Relaxed structures: LiP

Films of LiP with (010) faces were cut to different thicknesses. Each has the bulk's composition, and bare surfaces. The in-plane lattice was held at the bulk's, and all atoms relaxed.

LiP (P21/c), relaxed in r2SCAN+rVV10:
{"group": "P2_1/c", "cell": {"a": 5.577, "b": 4.932, "c": 10.197, "beta": 117.99}, "sites": [["Li", "4e", 0.2158, 0.6124, 0.829], ["Li", "4e", 0.2257, 0.1582, 0.0301], ["P", "4e", 0.3045, 0.6565, 0.112], ["P", "4e", 0.3161, 0.1054, 0.7927]]}

The (010) surface of LiP (P21/c), 4.9 Å film, relaxed in r2SCAN:
16
Lattice="5.599 -0.0112 0 -0.7707 9.0473 0 0 0 16.8754" pbc="T T F"
Li 1.751 1.486 6.651
P -0.105 3.037 6.729
Li 1.593 4.755 6.853
P 0.408 8.155 6.859
P 3.554 3.281 7.443
Li 4.74 0.603 7.488
Li 4.391 6.345 7.687
P 1.917 7.08 7.835
P 2.911 1.956 9.04
Li 0.438 2.691 9.188
P 1.274 5.755 9.432
Li 0.089 8.433 9.387
P 4.42 0.881 10.016
Li 3.235 4.281 10.023
P 4.934 5.999 10.146
Li 3.077 7.55 10.224

The (010) surface of LiP (P21/c), 4.9 Å film, relaxed in PBEsol:
16
Lattice="5.5368 0.0009 0 -0.7428 8.9147 0 0 0 16.8754" pbc="T T F"
Li 1.737 1.527 6.651
P -0.111 3.054 6.741
Li 1.576 4.775 6.807
P 0.466 8.066 6.898
Li 4.67 0.603 7.48
P 3.491 3.337 7.485
Li 4.428 6.147 7.677
P 1.996 7.006 7.868
P 2.798 1.91 9.008
Li 0.366 2.769 9.198
P 1.303 5.578 9.39
Li 0.124 8.313 9.396
P 4.328 0.849 9.977
Li 3.218 4.141 10.068
P 4.905 5.861 10.134
Li 3.057 7.389 10.225

The (010) surface of LiP (P21/c), 4.9 Å film, relaxed in r2SCAN+rVV10:
16
Lattice="5.5783 -0.0124 0 -0.7697 9.0013 0 0 0 16.8754" pbc="T T F"
Li 1.741 1.49 6.638
P -0.114 3.037 6.73
Li 1.583 4.759 6.819
P 0.421 8.112 6.87
P 3.527 3.287 7.446
Li 4.71 0.586 7.483
Li 4.394 6.268 7.683
P 1.935 7.045 7.847
P 2.874 1.944 9.028
Li 0.415 2.721 9.193
P 1.282 5.702 9.429
Li 0.098 8.403 9.392
P 4.388 0.876 10.006
Li 3.226 4.23 10.057
P 4.923 5.952 10.145
Li 3.068 7.498 10.238

The (010) surface of LiP (P21/c), 7.4 Å film, relaxed in r2SCAN:
24
Lattice="5.599 -0.0112 0 -0.7707 9.0473 0 0 0 19.3344" pbc="T T F"
P 5.337 2.884 6.51
Li 1.66 1.27 6.683
Li 1.412 4.868 6.728
P 0.367 7.868 6.795
Li 4.607 0.412 7.422
P 3.603 3.452 7.545
Li 4.395 6.215 7.845
P 1.995 7.115 7.937
P 2.815 1.822 8.899
Li 0.475 3.021 8.987
Li 0.293 8.737 9.207
P 1.317 5.513 9.35
P 4.502 0.984 9.985
Li 3.478 4.208 10.128
Li 2.889 7.539 10.347
P -0.37 6.351 10.435
P 5.18 2.586 11.397
Li 1.981 1.697 11.49
P 0.418 7.981 11.789
Li 1.422 4.942 11.912
P 3.552 3.339 12.539
Li 4.597 0.338 12.606
Li 4.074 5.788 12.652
P 2.153 7.413 12.825

The (010) surface of LiP (P21/c), 7.4 Å film, relaxed in PBEsol:
24
Lattice="5.5368 0.0009 0 -0.7428 8.9147 0 0 0 19.3344" pbc="T T F"
P 5.246 2.925 6.532
Li 1.635 1.292 6.704
Li 1.393 4.857 6.744
P 0.389 7.736 6.791
Li 4.544 0.38 7.45
P 3.507 3.437 7.613
Li 4.399 6.054 7.859
P 2.034 7.057 7.961
P 2.783 1.745 8.924
Li 0.459 2.977 8.969
Li 0.326 8.604 9.188
P 1.362 5.404 9.342
P 4.501 0.947 9.992
Li 3.466 4.147 10.147
P -0.357 6.202 10.411
Li 2.856 7.435 10.365
P 5.173 2.6 11.373
Li 2.002 1.596 11.475
P 0.367 7.894 11.721
Li 1.404 4.837 11.885
P 3.529 3.279 12.543
Li 4.532 0.4 12.59
Li 4.032 5.75 12.631
P 2.106 7.381 12.802

The (010) surface of LiP (P21/c), 7.4 Å film, relaxed in r2SCAN+rVV10:
24
Lattice="5.5783 -0.0124 0 -0.7697 9.0013 0 0 0 19.3344" pbc="T T F"
P 5.302 2.885 6.514
Li 1.658 1.281 6.677
Li 1.405 4.858 6.72
P 0.372 7.824 6.791
Li 4.58 0.391 7.424
P 3.569 3.443 7.563
Li 4.389 6.155 7.841
P 2 7.087 7.942
P 2.799 1.799 8.911
Li 0.469 3.003 8.982
Li 0.295 8.695 9.2
P 1.321 5.476 9.35
P 4.495 0.969 9.985
Li 3.469 4.188 10.134
P -0.375 6.306 10.424
Li 2.873 7.497 10.352
P 5.174 2.58 11.392
Li 1.985 1.661 11.493
P 0.395 7.95 11.772
Li 1.406 4.898 11.91
P 3.546 3.317 12.544
Li 4.579 0.352 12.614
Li 4.062 5.776 12.658
P 2.128 7.392 12.82

The (010) surface of LiP (P21/c), 9.8 Å film, relaxed in r2SCAN:
32
Lattice="5.599 -0.0112 0 -0.7707 9.0473 0 0 0 21.7935" pbc="T T F"
P 5.334 2.948 6.557
Li 1.676 1.38 6.672
Li 1.426 4.886 6.751
P 0.358 8 6.769
Li 4.627 0.497 7.475
P 3.521 3.419 7.493
Li 4.39 6.361 7.797
P 1.984 7.17 7.857
P 2.827 1.882 8.964
Li 0.476 3.051 9.037
Li 0.29 8.763 9.21
P 1.292 5.6 9.276
P 4.479 1.003 10.076
Li 3.494 4.255 10.076
Li 2.827 7.519 10.33
P -0.434 6.383 10.371
P 5.263 2.653 11.423
Li 2.001 1.517 11.463
Li 1.334 4.781 11.718
P 0.35 8.033 11.717
P 3.537 3.436 12.517
Li 4.538 0.273 12.584
Li 4.352 5.985 12.756
P 2.001 7.154 12.829
P 2.845 1.866 13.937
Li 0.438 2.675 13.996
P 1.307 5.617 14.3
Li 0.201 8.539 14.319
P 4.47 1.036 15.025
Li 3.402 4.15 15.042
Li 3.152 7.657 15.122
P -0.506 6.089 15.237

The (010) surface of LiP (P21/c), 9.8 Å film, relaxed in PBEsol:
32
Lattice="5.5368 0.0009 0 -0.7428 8.9147 0 0 0 21.7935" pbc="T T F"
P 5.267 2.955 6.583
Li 1.648 1.365 6.698
Li 1.377 4.899 6.74
P 0.363 7.857 6.769
Li 4.56 0.471 7.502
P 3.448 3.415 7.534
Li 4.374 6.207 7.827
P 2.013 7.106 7.884
P 2.78 1.844 8.98
Li 0.457 3.007 9.041
Li 0.316 8.635 9.202
P 1.326 5.508 9.276
P 4.45 0.977 10.087
Li 3.467 4.201 10.095
P -0.414 6.279 10.369
Li 2.815 7.417 10.355
Li 1.979 1.499 11.438
P 5.208 2.637 11.424
Li 1.327 4.714 11.699
P 0.344 7.939 11.706
P 3.468 3.408 12.517
Li 4.478 0.281 12.592
Li 4.337 5.909 12.752
P 2.014 7.071 12.813
P 2.781 1.81 13.91
Li 0.42 2.709 13.967
P 1.346 5.501 14.259
Li 0.234 8.444 14.292
P 4.432 1.059 15.024
Li 3.417 4.016 15.053
Li 3.147 7.55 15.095
P -0.473 5.961 15.211

The (010) surface of LiP (P21/c), 9.8 Å film, relaxed in r2SCAN+rVV10:
32
Lattice="5.5783 -0.0124 0 -0.7697 9.0013 0 0 0 21.7935" pbc="T T F"
P 5.305 2.936 6.559
Li 1.673 1.381 6.665
Li 1.414 4.88 6.736
P 0.363 7.952 6.767
Li 4.598 0.472 7.474
P 3.497 3.415 7.505
Li 4.383 6.298 7.797
P 1.988 7.138 7.867
P 2.808 1.871 8.97
Li 0.466 3.031 9.036
Li 0.288 8.721 9.208
P 1.291 5.564 9.279
P 4.462 0.991 10.076
Li 3.48 4.235 10.082
Li 2.817 7.479 10.338
P -0.435 6.349 10.37
P 5.244 2.64 11.424
Li 1.991 1.51 11.455
Li 1.328 4.754 11.712
P 0.347 7.998 11.717
P 3.517 3.425 12.515
Li 4.52 0.267 12.586
Li 4.343 5.958 12.758
P 2.001 7.118 12.824
P 2.821 1.851 13.927
Li 0.426 2.691 13.996
P 1.311 5.574 14.289
Li 0.211 8.517 14.319
P 4.445 1.037 15.027
Li 3.395 4.109 15.058
Li 3.135 7.608 15.128
P -0.496 6.053 15.235

The (010) surface of LiP (P21/c), 12.3 Å film, relaxed in r2SCAN:
40
Lattice="5.599 -0.0112 0 -0.7707 9.0473 0 0 0 24.2525" pbc="T T F"
P 5.31 2.858 6.514
Li 1.698 1.358 6.656
Li 1.427 4.786 6.732
P 0.376 7.964 6.756
Li 4.609 0.466 7.46
P 3.53 3.398 7.493
Li 4.405 6.323 7.807
P 1.987 7.113 7.831
P 2.817 1.853 8.957
Li 0.45 3.017 8.995
Li 0.308 8.759 9.205
P 1.296 5.551 9.261
P 4.475 0.984 10.078
Li 3.491 4.208 10.084
Li 2.829 7.446 10.344
P -0.407 6.36 10.385
P 5.25 2.612 11.412
Li 2.029 1.499 11.458
Li 1.316 4.766 11.707
P 0.393 8.002 11.688
Li 4.501 0.236 12.546
P 3.578 3.472 12.565
Li 4.443 6.017 12.794
P 2.065 7.142 12.841
P 2.778 1.83 13.868
Li 0.415 2.928 13.908
P 1.29 5.513 14.174
Li 0.306 8.737 14.169
P 4.481 1.021 14.991
Li 3.493 4.23 15.048
P -0.368 6.382 15.296
Li 2.864 7.535 15.257
Li 1.991 1.805 16.446
P 5.172 2.583 16.421
Li 1.424 4.995 16.793
P 0.345 7.927 16.759
Li 4.611 0.257 17.521
P 3.56 3.435 17.497
Li 4.112 5.876 17.597
P 2.126 7.387 17.738

The (010) surface of LiP (P21/c), 12.3 Å film, relaxed in PBEsol:
40
Lattice="5.5368 0.0009 0 -0.7428 8.9147 0 0 0 24.2525" pbc="T T F"
P 5.234 2.827 6.531
Li 1.692 1.355 6.69
Li 1.373 4.748 6.743
P 0.364 7.833 6.766
Li 4.541 0.438 7.488
P 3.495 3.412 7.583
Li 4.378 6.171 7.849
P 2.001 7.042 7.848
P 2.775 1.814 8.985
Li 0.43 2.984 8.99
Li 0.342 8.638 9.201
P 1.327 5.453 9.266
P 4.448 0.955 10.107
Li 3.478 4.17 10.115
P -0.389 6.256 10.384
Li 2.812 7.348 10.357
P 5.216 2.595 11.42
Li 2.023 1.496 11.453
Li 1.314 4.687 11.696
P 0.397 7.907 11.675
Li 4.453 0.23 12.556
P 3.537 3.45 12.578
Li 4.42 5.954 12.8
P 2.076 7.051 12.832
P 2.751 1.799 13.868
Li 0.415 2.89 13.895
P 1.308 5.412 14.146
Li 0.338 8.627 14.137
P 4.467 0.996 14.987
Li 3.482 4.182 15.052
P -0.365 6.271 15.267
Li 2.827 7.442 15.262
Li 1.981 1.713 16.403
P 5.141 2.585 16.404
P 0.356 7.869 16.669
Li 1.402 4.895 16.765
Li 4.513 0.291 17.51
P 3.504 3.376 17.487
Li 4.089 5.813 17.563
P 2.094 7.284 17.722

The (010) surface of LiP (P21/c), 12.3 Å film, relaxed in r2SCAN+rVV10:
40
Lattice="5.5783 -0.0124 0 -0.7697 9.0013 0 0 0 24.2525" pbc="T T F"
P 5.277 2.844 6.521
Li 1.696 1.362 6.655
Li 1.411 4.776 6.726
P 0.376 7.918 6.759
Li 4.58 0.439 7.462
P 3.509 3.394 7.518
Li 4.395 6.258 7.809
P 1.99 7.082 7.842
P 2.799 1.839 8.971
Li 0.442 3.004 8.997
Li 0.31 8.72 9.202
P 1.296 5.516 9.267
P 4.462 0.972 10.085
Li 3.479 4.193 10.095
Li 2.819 7.411 10.346
P -0.409 6.327 10.384
P 5.237 2.601 11.416
Li 2.022 1.496 11.459
Li 1.312 4.737 11.705
P 0.39 7.967 11.686
Li 4.486 0.23 12.548
P 3.564 3.46 12.567
Li 4.427 5.991 12.794
P 2.063 7.108 12.836
P 2.765 1.82 13.869
Li 0.415 2.917 13.907
P 1.288 5.478 14.167
Li 0.305 8.7 14.158
P 4.47 1.009 14.986
Li 3.484 4.213 15.05
P -0.375 6.346 15.281
Li 2.847 7.498 15.256
Li 1.991 1.763 16.444
P 5.164 2.576 16.41
P 0.335 7.901 16.734
Li 1.406 4.945 16.79
Li 4.585 0.269 17.527
P 3.55 3.411 17.494
Li 4.101 5.857 17.597
P 2.103 7.351 17.731
